Relaxed structures: Pt2SSeTe2

One point defect at a time was put into Pt2SSeTe2: S vacancy; Pt-on-Te antisite (site 1 of 2); Se interstitial. The perfect cell has 24 atoms. Its lattice was held, and the atoms relaxed.

Pt2SSeTe2 (Pm), relaxed in rev-vdW-DF2 (VASP):
{"group": "Pm", "cell": {"a": 4.984, "b": 3.897, "c": 6.747, "beta": 90.16}, "sites": [["Pt", "1a", 0.0167, 0, 0.6716], ["Pt", "1b", 0.0101, 0.5, 0.1615], ["S", "1b", 0.2449, 0.5, 0.8364], ["Se", "1a", 0.2689, 0, 0.332], ["Te", "1a", 0.7204, 0, 0.9989], ["Te", "1b", 0.739, 0.5, 0.4996]]}

A neutral S vacancy in Pt2SSeTe2 (Pm), 24-atom cell, relaxed in rev-vdW-DF2 (VASP):
23
Lattice="-4.9746 0 -6.7395 4.9935 0 -6.7538 4.984 -7.7939 -0.0071" pbc="T T T"
Se 1.323 -3.921 -11.281
Se 1.375 -0.051 -11.204
Te 3.637 -1.877 -10.178
Te 3.81 -5.845 -10.086
Pt 0.093 -3.895 -8.97
Pt 5.084 -3.823 -8.991
Pt 0.1 -0.074 -8.984
S 1.258 -5.845 -7.856
S 1.223 -1.942 -7.866
Te 8.587 -7.762 -6.766
Te 3.664 -7.744 -6.808
Te -1.381 -3.929 -6.751
Te 3.664 -3.947 -6.808
Pt 0.12 -5.845 -5.655
Pt 5.026 -1.96 -5.674
Pt 0.042 -1.937 -5.667
Pt 4.997 -5.845 -5.599
Se 6.298 -7.77 -4.542
Se 1.366 -3.846 -4.458
Te 3.628 -2.02 -3.432
Te 3.592 -5.845 -3.233
Pt 0.084 -0.002 -2.223
S 1.214 -1.955 -1.12

A neutral Pt-on-Te antisite (site 1 of 2) in Pt2SSeTe2 (Pm), 24-atom cell, relaxed in rev-vdW-DF2 (VASP):
24
Lattice="-4.9746 0 -6.7395 4.9935 0 -6.7538 4.984 -7.7939 -0.0071" pbc="T T T"
Se 1.334 -3.929 -11.258
Te 3.774 -5.909 -10.104
Te 3.671 -1.97 -10.118
Te -1.21 -1.885 -10.097
Pt 0.11 -3.885 -8.952
Pt 5.094 -3.909 -8.959
Pt 0.072 0 -8.804
S 1.267 -5.906 -7.85
S 6.15 -5.893 -7.799
S 1.166 -1.901 -7.792
Te -1.381 -3.872 -6.735
Te 3.603 -3.922 -6.742
Pt -1.599 0 -6.717
Te 3.618 0 -6.739
Pt 0.104 -5.845 -5.672
Pt 5.088 -1.949 -5.679
Pt 4.988 -5.886 -5.646
Pt 0.004 -1.908 -5.639
Se -3.325 0 -4.964
Se 1.325 -3.865 -4.511
Se 1.28 0 -4.512
Te 3.661 -5.824 -3.371
Pt 0.047 0 -2.216
S 1.258 -1.888 -1.104

A neutral Se interstitial in Pt2SSeTe2 (Pm), 24-atom cell, relaxed in rev-vdW-DF2 (VASP):
25
Lattice="-4.9746 0 -6.7395 4.9935 0 -6.7538 4.984 -7.7939 -0.0071" pbc="T T T"
Se 1.345 -3.989 -11.557
Se 1.269 -0.101 -11.188
Te 3.625 -5.885 -10.071
Pt 1.692 -3.015 -9.349
Se -0.389 -4.088 -8.97
Pt 5.178 -4.021 -8.907
Pt -0.027 -0.032 -8.902
S 6.161 -5.948 -7.765
S 1.261 -6.108 -7.675
S 1.333 -1.565 -7.626
Te 3.484 -4.037 -6.822
Te -1.546 -0.125 -6.72
Te 3.543 -0.023 -6.665
Te -1.511 -4 -6.529
Pt 4.9 -5.986 -5.652
Pt 0.047 -2.049 -5.668
Pt 4.923 -2.049 -5.685
Pt 0.043 -5.925 -5.556
Se 1.443 -3.98 -4.462
Se 1.358 -0.05 -4.498
Te 3.429 -6.257 -3.472
Te 3.455 -1.886 -3.453
Te -1.055 -2.056 -3.309
Pt 0.085 -0.081 -2.101
S 1.249 -1.99 -0.992
